Crystal record: Sr3LaFeO6 (R-3c)

The starting structure is that of Sr3HoRhO6 (R-3c), with Rh replaced by Fe, and Ho replaced by La.

VASP relaxed the atoms and the lattice in PBE+U, with PBE PAW potentials (O, Fe_pv, Sr_sv, La), a 520 eV cutoff, Gaussian smearing of 0.05 eV, U = 5.3 eV on Fe d and 3×3×3 k-points along the computed cell's own vectors. r2SCAN was run once at that geometry, with no U, from the same starting spins. The spins are collinear and spin–orbit coupling is left out, so no moment has an orbital part. An atom's moment is the part within a sphere round it, so the atoms' moments needn't add up to the cell's. In a test, such moments on V to Ni lay typically 0.2 to 0.4 μB from measured ordered moments. In a test, a search of spin orders like the one below ended with antiparallel spins for three in four known antiferromagnets, and with parallel ones for seven in eight ferromagnets.

Computing times, on virtual CPUs of a shared server
Method | k-points | Work | Runs | Total CPU time
PBE+U (VASP) | 3×3×3 | 1 cell of 22 atoms, relaxed | 4 | 38 min
r2SCAN (VASP) | 3×3×3 | 1 cell of 22 atoms, fixed geometry | 1 | 20 min
A total includes any relaxation, mostly from another method's geometry, and further runs for band edges, spin states, other properties or references, whose cells and meshes can differ.

The PBE+U formation energy is against the pure elements, each relaxed by the same method but with no U on Fe. It includes the fitted corrections of Wang et al. (2021) that the Materials Project uses: −0.687 eV for each O and −2.256 eV for each Fe. In a test on known compounds, such values lay typically 0.05 eV per atom from measured enthalpies, and over 0.18 in one case of ten. It doesn't show whether the crystal is stable against other compounds.

The crystal is trigonal (R-3c). Its 22-atom cell in POSCAR format:
Sr3LaFeO6
1.0
4.9627 2.8652 3.9583
-4.9627 2.8652 3.9583
0 -5.7304 3.9583
O Fe Sr La
12 2 6 2
Direct
0.7857 0.4485 0.5818
0.5818 0.7857 0.4485
0.4485 0.5818 0.7857
0.0515 0.7143 0.9182
0.9182 0.0515 0.7143
0.7143 0.9182 0.0515
0.2143 0.5515 0.4182
0.4182 0.2143 0.5515
0.5515 0.4182 0.2143
0.9485 0.2857 0.0818
0.2857 0.0818 0.9485
0.0818 0.9485 0.2857
0.5 0.5 0.5
0 0 0
0.6182 0.25 0.8818
0.25 0.8818 0.6182
0.8818 0.6182 0.25
0.3818 0.75 0.1182
0.1182 0.3818 0.75
0.75 0.1182 0.3818
0.75 0.75 0.75
0.25 0.25 0.25

Spin moments in μB, in the same order of atoms:
PBE+U: 0.09 0.09 0.09 −0.09 −0.09 −0.09 0.09 0.09 0.09 −0.09 −0.09 −0.09 4.22 −4.22 0.00 0.00 0.00 0.00 0.00 0.00 0.00 0.00
r2SCAN: 0.12 0.12 0.12 −0.12 −0.12 −0.12 0.12 0.12 0.12 −0.12 −0.12 −0.12 4.04 −4.04 0.00 0.00 0.00 0.00 0.00 0.00 0.00 0.00

Property | Method and value
Net spin moment of the 22-atom cell | PBE+U gives 0.00 μB, r2SCAN gives 0.00 μB
Formation energy | PBE+U gives −2.935 eV/atom
Volume | PBE+U gives 15.35 Å³ per atom

In PBE+U the state given has antiparallel spins that cancel, and a gap at the computed k-points. Its spins started with sizes of 5 μB on Fe. The crystal was first relaxed from a start with parallel spins, and one other pattern of signs was then tried at that geometry. That lay 2 meV per atom of Fe below the first state, so it was relaxed in its turn and is the one given. The first had parallel spins, with a net moment of 10.00 μB for this cell. So small a difference leaves the true order open. The relaxation kept the symmetry of the atoms and their starting spins. Any distortions of under 0.02 Å were then averaged out.